SrMgCuP2 (P3m1)

This crystal was built from SrMgCuSb2 (P3m1; itself made from YbMg2Bi2 by substitution) by replacing Sb by P.

How was it computed?
PBEsol: plane-wave DFT (GPAW), gave the structure
MACE-MPA-0: machine-learned potential, relaxed for itself
RPBE: plane-wave DFT (VASP), relaxed for itself

Computing times, on virtual CPUs of a shared server
Method | k-points | One run
PBEsol (GPAW) | 10×10×5 | 70 s on 2 CPUs
RPBE (VASP) | 10×10×5 | not given
MACE-MPA-0 | n/a | under 1 s on 1 CPU
One run is the wall time to compute the 5-atom cell from scratch, at fixed geometry with those k-points, plus any analysis of its bands, orbitals and charges, which differs between methods.

The density of states is a broadened average over interpolated bands, and can be 20% or more from the value at the Fermi level itself. The formation energy's elemental references include orthorhombic P.

Where are the atoms?
The crystal is trigonal (P3m1). Its primitive cell in POSCAR format:
SrMgCuP2
1.0
4.0621 0 0
-2.031 -3.5179 0
0 0 -7.1638
Mg Cu Sr P
1 1 1 2
Direct
0 0 0.6176
0.3333 0.6667 0.374
0.6667 0.3333 0.0055
0 0 0.2723
0.3333 0.6667 0.7306

What does the calculation predict?
Formation energy (eV/atom): PBEsol gives −0.656, MACE-MPA-0 gives −0.688, RPBE gives −0.634
Volume per atom (Å³): PBEsol gives 20.47, MACE-MPA-0 gives 21.42, RPBE gives 21.93
Bulk modulus (GPa): MACE-MPA-0 gives 54
Density of states at E_F (states/eV per atom): PBEsol gives 0.47, RPBE gives 0.51
Highest phonon at Γ (cm⁻¹): MACE-MPA-0 gives 330

It has no band gap in PBEsol, and the states at the Fermi level are mainly P p and Cu d. Local-orbital PBE in the program CP2K has no result, as it failed a test of convergence.

What is known of its stability?
At 0 K, local-orbital PBE in the program SIESTA finds no imaginary vibration at the zone centre.